Trigonal TiMoAl10 from first principles

TiMoAl10 was built from WMoAl10 (P312; itself made from MoAl5 by substitution) by replacing W by Ti.

GPAW relaxed the cell in PBEsol, with GPAW's PBE PAW data sets, plane waves to 550 eV, Gaussian smearing of 0.1 eV. That geometry also served for r2SCAN (VASP). A copy was also relaxed with the machine-learned potential MACE-MPA-0.

Computing times, on virtual CPUs of a shared server
Method | k-points | One run
PBEsol (GPAW) | 8×8×4 | 2.5 min on 6 CPUs
r2SCAN (VASP) | 8×8×4 | not given
MACE-MPA-0 | n/a | under 1 s on 1 CPU
One run is the wall time to compute the 12-atom cell from scratch, at fixed geometry with those k-points, plus any analysis of its bands, orbitals and charges, which differs between methods.

The density of states is a broadened average over interpolated bands, and can be 20% or more from the value at the Fermi level itself. The spins were started parallel, and another order may lie lower.

{"space_group": "P312 (No. 149)", "abc_angstrom": [4.909, 4.909, 8.964], "angles": [90, 90, 120], "sites": [["Al", "6l", 0.3392, 0.0042, 0.2523], ["Al", "1b", 0, 0, 0.5], ["Al", "1e", 0.6667, 0.3333, 0], ["Al", "1a", 0, 0, 0], ["Al", "1d", 0.3333, 0.6667, 0.5], ["Mo", "1f", 0.6667, 0.3333, 0.5], ["Ti", "1c", 0.3333, 0.6667, 0]]}

Formation energy (eV/atom): PBEsol gives −0.211, MACE-MPA-0 gives −0.235
Spin moment per atom (μB): PBEsol gives 0.04, r2SCAN gives 0.10
Volume per atom (Å³): PBEsol gives 15.59, MACE-MPA-0 gives 15.48
Bulk modulus (GPa): MACE-MPA-0 gives 123
Density of states within 0.4 eV of E_F (states/eV per atom): PBEsol gives 0.47, r2SCAN gives 0.37

It has no band gap in PBEsol.

At 0 K, MACE-MPA-0 finds no imaginary vibration in a supercell of 48 atoms.